Relaxed structures: Ni4ZnAl3

In Ni4ZnAl3, every Zn atom was replaced by Ga, In or Au. Each began in the structure of Ni4ZnAl3, and the atoms and the lattice relaxed within its symmetry.

Ni4ZnAl3 (P4/mmm), relaxed in LDA (VASP):
{"group": "P4/mmm", "cell": {"a": 2.837, "c": 11.273}, "sites": [["Al", "1d", 0.5, 0.5, 0.5], ["Al", "2h", 0.5, 0.5, 0.2478], ["Ni", "2g", 0, 0, 0.1263], ["Ni", "2g", 0, 0, 0.374], ["Zn", "1c", 0.5, 0.5, 0]]}

Ni4GaAl3 (P4/mmm), relaxed in r2SCAN (our DFT code) (doubtful: two programs disagree under PBEsol):
{"group": "P4/mmm", "cell": {"a": 2.873, "c": 11.413}, "sites": [["Al", "1d", 0.5, 0.5, 0.5], ["Al", "2h", 0.5, 0.5, 0.2506], ["Ga", "1c", 0.5, 0.5, 0], ["Ni", "2g", 0, 0, 0.1255], ["Ni", "2g", 0, 0, 0.3751]]}

Ni4GaAl3 (P4/mmm), relaxed in PBEsol (our DFT code) (doubtful: two programs disagree under PBEsol):
{"group": "P4/mmm", "cell": {"a": 2.872, "c": 11.4}, "sites": [["Al", "1d", 0.5, 0.5, 0.5], ["Al", "2h", 0.5, 0.5, 0.2505], ["Ga", "1c", 0.5, 0.5, 0], ["Ni", "2g", 0, 0, 0.1251], ["Ni", "2g", 0, 0, 0.3749]]}

Ni4GaAl3 (P4/mmm), relaxed in LDA (VASP):
{"group": "P4/mmm", "cell": {"a": 2.846, "c": 11.293}, "sites": [["Al", "1d", 0.5, 0.5, 0.5], ["Al", "2h", 0.5, 0.5, 0.2502], ["Ga", "1c", 0.5, 0.5, 0], ["Ni", "2g", 0, 0, 0.1247], ["Ni", "2g", 0, 0, 0.3747]]}

Ni4InAl3 (P4/mmm), relaxed in PBEsol (our DFT code):
{"group": "P4/mmm", "cell": {"a": 2.92, "c": 11.752}, "sites": [["Al", "1d", 0.5, 0.5, 0.5], ["Al", "2h", 0.5, 0.5, 0.2628], ["In", "1c", 0.5, 0.5, 0], ["Ni", "2g", 0, 0, 0.1508], ["Ni", "2g", 0, 0, 0.3833]]}

Ni4InAl3 (P4/mmm), relaxed in LDA (VASP):
{"group": "P4/mmm", "cell": {"a": 2.895, "c": 11.629}, "sites": [["Al", "1d", 0.5, 0.5, 0.5], ["Al", "2h", 0.5, 0.5, 0.2625], ["In", "1c", 0.5, 0.5, 0], ["Ni", "2g", 0, 0, 0.1505], ["Ni", "2g", 0, 0, 0.3831]]}

Ni4AuAl3 (P4/mmm), relaxed in PBEsol (our DFT code):
{"group": "P4/mmm", "cell": {"a": 2.885, "c": 11.714}, "sites": [["Al", "1d", 0.5, 0.5, 0.5], ["Al", "2h", 0.5, 0.5, 0.2572], ["Au", "1c", 0.5, 0.5, 0], ["Ni", "2g", 0, 0, 0.1461], ["Ni", "2g", 0, 0, 0.3809]]}

Ni4AuAl3 (P4/mmm), relaxed in LDA (VASP):
{"group": "P4/mmm", "cell": {"a": 2.862, "c": 11.603}, "sites": [["Al", "1d", 0.5, 0.5, 0.5], ["Al", "2h", 0.5, 0.5, 0.2572], ["Au", "1c", 0.5, 0.5, 0], ["Ni", "2g", 0, 0, 0.1463], ["Ni", "2g", 0, 0, 0.3809]]}
